Computed properties of FeCoPd2 (P3m1)

The starting structure is that of Co (P6_3/mmc), with 1/2 of the Co replaced by Pd and 1/4 of the Co replaced by Fe in one ordered arrangement.

Method
PBEsol: plane-wave DFT (VASP), gave the structure
SevenNet-l3i5: machine-learned potential, relaxed for itself
r2SCAN: meta-GGA DFT (GPAW), at the PBEsol geometry
v2-sregTM: meta-GGA DFT (VASP), at the PBEsol geometry

Computing times, on virtual CPUs of a shared Intel Xeon server
Method | k-points | One run
PBEsol (VASP) | 17×17×5 | not given
r2SCAN (GPAW) | 17×17×5 | 20 min on 8 CPUs
v2-sregTM (VASP) | 17×17×5 | not given
RPA@PBEsol (VASP) | n/a | not given
SevenNet-l3i5 | n/a | under 1 s on 1 CPU
PBEsol+DMFT (w2dynamics) | 24×24×8 | not given
One run is the wall time to compute the 4-atom cell from scratch, at fixed geometry with those k-points, plus any analysis of its bands, orbitals and charges, which differs between methods. The RPA's time for a cell covers about twenty starts of its program, on the primitive cell and several k-meshes, which count as one run. DMFT's k-points and times are for primitive cells, which can have fewer atoms, and one run covers its bands and all the iterations of its loop.

A machine-learned potential finds that this structure, once disturbed, distorts and gains at least 17 meV per atom. The Fermi velocity is from interpolated bands, which at times puts it 10 to 20% too low. v2-sregTM is a simplified and regularised form of Tao and Mo's meta-GGA. The density of states is a broadened average over interpolated bands, and can be 20% or more from the value at the Fermi level itself. Bulk FeCoPd2 was computed with parallel spins. At its relaxed geometry under PBEsol, the lower of two antiparallel starts ends within 15 meV per magnetic atom, so the true order is left open.

Structure
The crystal is trigonal (P3m1). Its primitive cell in POSCAR format:
FeCoPd2
1.0
2.6798 0 0
-1.3399 2.3208 0
0 0 8.3547
Fe Co Pd
1 1 2
Direct
0.6667 0.3333 0.7669
0 0 0.9825
0.3333 0.6667 0.235
0 0 0.5157

Stability
At 0 K, SevenNet-l3i5 finds it unstable against strain. In PBEsol it is unstable against its elements. The RPA's numerical error is about 5 meV per atom in a crystal with a clear gap and 15 in one without (40 in a magnetic metal), or at times three times that, so it doesn't resolve smaller differences. Its formation energies count from magnetic elements whose own energies can be 0.1 to 0.2 eV per atom off. In RPA@PBEsol (VASP), at the PBEsol geometry and so with some strain energy, this crystal's formation energy from the elements is −0.032 eV/atom.

Properties
Property | PBEsol | SevenNet-l3i5 | r2SCAN | v2-sregTM
Formation energy (eV/atom) | 0.069 | 0.021 | n/a | n/a
Spin moment per atom (μB) | 1.28 | n/a | 1.35 | 1.32
Volume per atom (Å³) | 12.99 | 13.68 | n/a | n/a
Density of states at E_F (states/eV per atom) | 1.17 | n/a | 0.87 | 1.02
Mean Fermi velocity (10⁵ m/s) | 2.6 | n/a | 3.3 | 2.9

It has no band gap in PBEsol, and the states at the Fermi level are mainly Co d, Pd d and Fe d. Dynamical mean-field theory (PBEsol+DMFT in w2dynamics; U = 7.3 eV and J = 0.88 eV on Co d; U = 6.6 eV and J = 0.82 eV on Fe d; U = 5.1 eV and J = 0.7 eV on Pd d) describes the paramagnet at 600 K. Such results depend on U and J. The paramagnet is a bad metal, in which d electrons of Fe scatter too strongly to form quasiparticles, so it has no mass enhancement. It has unscreened d moments of up to 2.5 μB.